Relaxed structures: AgIn

In AgIn, every In atom was replaced by Al, Ge or Sn. Each began in the structure of AgIn, and the atoms and the lattice relaxed within its symmetry.

AgIn (P6/mmm), relaxed in r2SCAN (VASP):
{"group": "P6/mmm", "cell": {"a": 5.772, "c": 4.759}, "sites": [["Ag", "3f", 0, 0.5, 0], ["In", "1a", 0, 0, 0], ["In", "2d", "1/3", "2/3", 0.5]]}

AgIn (P6/mmm), relaxed in PBEsol (VASP):
{"group": "P6/mmm", "cell": {"a": 5.716, "c": 4.708}, "sites": [["Ag", "3f", 0, 0.5, 0], ["In", "1a", 0, 0, 0], ["In", "2d", "1/3", "2/3", 0.5]]}

AgIn (P6/mmm), relaxed in MS1 (VASP):
{"group": "P6/mmm", "cell": {"a": 5.736, "c": 4.727}, "sites": [["Ag", "3f", 0, 0.5, 0], ["In", "1a", 0, 0, 0], ["In", "2d", "1/3", "2/3", 0.5]]}

AgIn (P6/mmm), relaxed in SCAN (VASP):
{"group": "P6/mmm", "cell": {"a": 5.739, "c": 4.716}, "sites": [["Ag", "3f", 0, 0.5, 0], ["In", "1a", 0, 0, 0], ["In", "2d", "1/3", "2/3", 0.5]]}

AgAl (Cmmm), unstable to distortion according to a learned potential, relaxed in r2SCAN (VASP):
{"group": "Cmmm", "cell": {"a": 5.511, "b": 9.543, "c": 4.387}, "sites": [["Ag", "2b", 0, 0.5, 0], ["Ag", "4e", 0.25, 0.25, 0], ["Al", "2a", 0, 0, 0], ["Al", "4j", 0, 0.3333, 0.5]]}

AgAl (started in Cmmm), unstable to distortion according to a learned potential, relaxed in PBEsol (VASP):
{"group": "P6/mmm", "cell": {"a": 5.479, "c": 4.361}, "sites": [["Ag", "3f", 0, 0.5, 0], ["Al", "1a", 0, 0, 0], ["Al", "2d", "1/3", "2/3", 0.5]]}

AgAl (Cmmm), unstable to distortion according to a learned potential, relaxed in SCAN (VASP):
{"group": "Cmmm", "cell": {"a": 5.476, "b": 9.483, "c": 4.325}, "sites": [["Ag", "2b", 0, 0.5, 0], ["Ag", "4e", 0.25, 0.25, 0], ["Al", "2a", 0, 0, 0], ["Al", "4j", 0, 0.3333, 0.5]]}

AgGe (P6/mmm), unstable to distortion according to a learned potential, relaxed in r2SCAN (VASP):
{"group": "P6/mmm", "cell": {"a": 5.662, "c": 4.425}, "sites": [["Ag", "3f", 0, 0.5, 0], ["Ge", "1a", 0, 0, 0], ["Ge", "2d", "1/3", "2/3", 0.5]]}

AgGe (P6/mmm), unstable to distortion according to a learned potential, relaxed in PBEsol (VASP):
{"group": "P6/mmm", "cell": {"a": 5.607, "c": 4.39}, "sites": [["Ag", "3f", 0, 0.5, 0], ["Ge", "1a", 0, 0, 0], ["Ge", "2d", "1/3", "2/3", 0.5]]}

AgGe (P6/mmm), unstable to distortion according to a learned potential, relaxed in SCAN (VASP):
{"group": "P6/mmm", "cell": {"a": 5.642, "c": 4.377}, "sites": [["Ag", "3f", 0, 0.5, 0], ["Ge", "1a", 0, 0, 0], ["Ge", "2d", "1/3", "2/3", 0.5]]}

AgSn (Cmmm), unstable to distortion according to a learned potential, relaxed in r2SCAN (VASP):
{"group": "Cmmm", "cell": {"a": 5.801, "b": 10.047, "c": 4.929}, "sites": [["Ag", "2b", 0, 0.5, 0], ["Ag", "4e", 0.25, 0.25, 0], ["Sn", "2a", 0, 0, 0], ["Sn", "4j", 0, 0.3333, 0.5]]}

AgSn (started in Cmmm), unstable to distortion according to a learned potential, relaxed in PBEsol (VASP):
{"group": "P6/mmm", "cell": {"a": 5.753, "c": 4.849}, "sites": [["Ag", "3f", 0, 0.5, 0], ["Sn", "1a", 0, 0, 0], ["Sn", "2d", "1/3", "2/3", 0.5]]}

AgSn (started in Cmmm), unstable to distortion according to a learned potential, relaxed in MS1 (VASP):
{"group": "P6/mmm", "cell": {"a": 5.8, "c": 4.801}, "sites": [["Ag", "3f", 0, 0.5, 0], ["Sn", "1a", 0, 0, 0], ["Sn", "2d", "1/3", "2/3", 0.5]]}

AgSn (started in Cmmm), unstable to distortion according to a learned potential, relaxed in SCAN (VASP):
{"group": "P6/mmm", "cell": {"a": 5.764, "c": 4.93}, "sites": [["Ag", "3f", 0, 0.5, 0], ["Sn", "1a", 0, 0, 0], ["Sn", "2d", "1/3", "2/3", 0.5]]}

AgAl (P6/mmm), held on the lattice of AgIn, relaxed in r2SCAN (VASP):
{"group": "P6/mmm", "cell": {"a": 5.772, "c": 4.758}, "sites": [["Ag", "3f", 0, 0.5, 0], ["Al", "1a", 0, 0, 0], ["Al", "2d", "1/3", "2/3", 0.5]]}

AgAl (started in P6/mmm), held on the lattice of AgIn, relaxed in PBEsol (VASP):
{"group": "Cmmm", "cell": {"a": 5.714, "b": 9.903, "c": 4.707}, "sites": [["Ag", "2b", 0, 0.5, 0], ["Ag", "4e", 0.25, 0.25, 0], ["Al", "2a", 0, 0, 0], ["Al", "4j", 0, 0.3334, 0.5]]}

AgAl (P6/mmm), held on the lattice of AgIn, relaxed in SCAN (VASP):
{"group": "P6/mmm", "cell": {"a": 5.739, "c": 4.717}, "sites": [["Ag", "3f", 0, 0.5, 0], ["Al", "1a", 0, 0, 0], ["Al", "2d", "1/3", "2/3", 0.5]]}
